Relaxed structures: PbSiGe2

In PbSiGe2, one Ge atom in 16 was replaced by As or Bi. All runs used one cell of 32 atoms, in which the atoms and the lattice relaxed.

PbSiGe2 (P-4m2), relaxed in PBEsol (GPAW):
{"group": "P-4m2", "cell": {"a": 4.153, "c": 5.999}, "sites": [["Ge", "2g", 0, 0.5, 0.2187], ["Pb", "1c", 0.5, 0.5, 0.5], ["Si", "1a", 0, 0, 0]]}

PbSiGe2 (P-4m2), relaxed in LDA (CP2K):
{"group": "P-4m2", "cell": {"a": 4.088, "c": 5.862}, "sites": [["Ge", "2g", 0, 0.5, 0.222], ["Pb", "1c", 0.5, 0.5, 0.5], ["Si", "1a", 0, 0, 0]]}

As substituting for Ge in PbSiGe2 (P-4m2), 1 in 16, relaxed in PBEsol (GPAW):
{"group": "Fmm2", "cell": {"a": 16.57, "b": 16.697, "c": 12.023}, "sites": [["As", "4a", 0, 0, 0.985], ["Ge", "4a", 0, 0, 0.4834], ["Ge", "8b", 0.25, 0.25, 0.4843], ["Ge", "8c", 0, 0.2495, 0.9837], ["Ge", "8d", 0.2492, 0, 0.4802], ["Ge", "16e", 0.1243, 0.1267, 0.2662], ["Ge", "16e", 0.1252, 0.1243, 0.7658], ["Pb", "8d", 0.1254, 0, 0.6249], ["Pb", "8d", 0.1299, 0, 0.1282], ["Pb", "16e", 0.1245, 0.2492, 0.6253], ["Si", "8c", 0, 0.1251, 0.8744], ["Si", "8c", 0, 0.1253, 0.376], ["Si", "16e", 0.2499, 0.1257, 0.3747]]}

As substituting for Ge in PbSiGe2 (P-4m2), 1 in 16, relaxed in LDA (CP2K):
{"group": "Fmm2", "cell": {"a": 16.318, "b": 16.431, "c": 11.743}, "sites": [["As", "4a", 0, 0, 0.9856], ["Ge", "4a", 0, 0, 0.4849], ["Ge", "8b", 0.25, 0.25, 0.4854], ["Ge", "8c", 0, 0.2498, 0.4857], ["Ge", "8d", 0.2495, 0, 0.4826], ["Ge", "16e", 0.1243, 0.1265, 0.2649], ["Ge", "16e", 0.1253, 0.1245, 0.7642], ["Pb", "8d", 0.1252, 0, 0.625], ["Pb", "8d", 0.129, 0, 0.1282], ["Pb", "16e", 0.1249, 0.2495, 0.6252], ["Si", "8c", 0, 0.1251, 0.3759], ["Si", "8c", 0, 0.1266, 0.8737], ["Si", "16e", 0.2499, 0.1255, 0.3748]]}

Bi substituting for Ge in PbSiGe2 (P-4m2), 1 in 16, relaxed in PBEsol (GPAW):
{"group": "Fmm2", "cell": {"a": 16.653, "b": 16.834, "c": 12.098}, "sites": [["Bi", "4a", 0, 0, 0.9888], ["Ge", "4a", 0, 0, 0.4836], ["Ge", "8b", 0.25, 0.25, 0.4836], ["Ge", "8c", 0, 0.2462, 0.4834], ["Ge", "8d", 0.2469, 0, 0.4801], ["Ge", "16e", 0.1254, 0.1278, 0.2681], ["Ge", "16e", 0.1263, 0.1264, 0.763], ["Pb", "8d", 0.124, 0, 0.6257], ["Pb", "8d", 0.1395, 0, 0.1376], ["Pb", "16e", 0.1254, 0.2496, 0.1236], ["Si", "8c", 0, 0.123, 0.3758], ["Si", "8c", 0, 0.1356, 0.8663], ["Si", "16e", 0.2497, 0.1265, 0.8758]]}

Bi substituting for Ge in PbSiGe2 (P-4m2), 1 in 16, relaxed in LDA (CP2K):
{"group": "Fmm2", "cell": {"a": 16.423, "b": 16.536, "c": 11.817}, "sites": [["Bi", "4a", 0, 0, 0.9893], ["Ge", "4a", 0, 0, 0.4851], ["Ge", "8b", 0.25, 0.25, 0.4851], ["Ge", "8c", 0, 0.2462, 0.4856], ["Ge", "8d", 0.2472, 0, 0.4826], ["Ge", "16e", 0.1254, 0.1277, 0.267], ["Ge", "16e", 0.1264, 0.1264, 0.7616], ["Pb", "8d", 0.1238, 0, 0.6253], ["Pb", "8d", 0.1383, 0, 0.1375], ["Pb", "16e", 0.1256, 0.2495, 0.1234], ["Si", "8c", 0, 0.1232, 0.3757], ["Si", "8c", 0, 0.1364, 0.8653], ["Si", "16e", 0.2497, 0.1263, 0.8759]]}
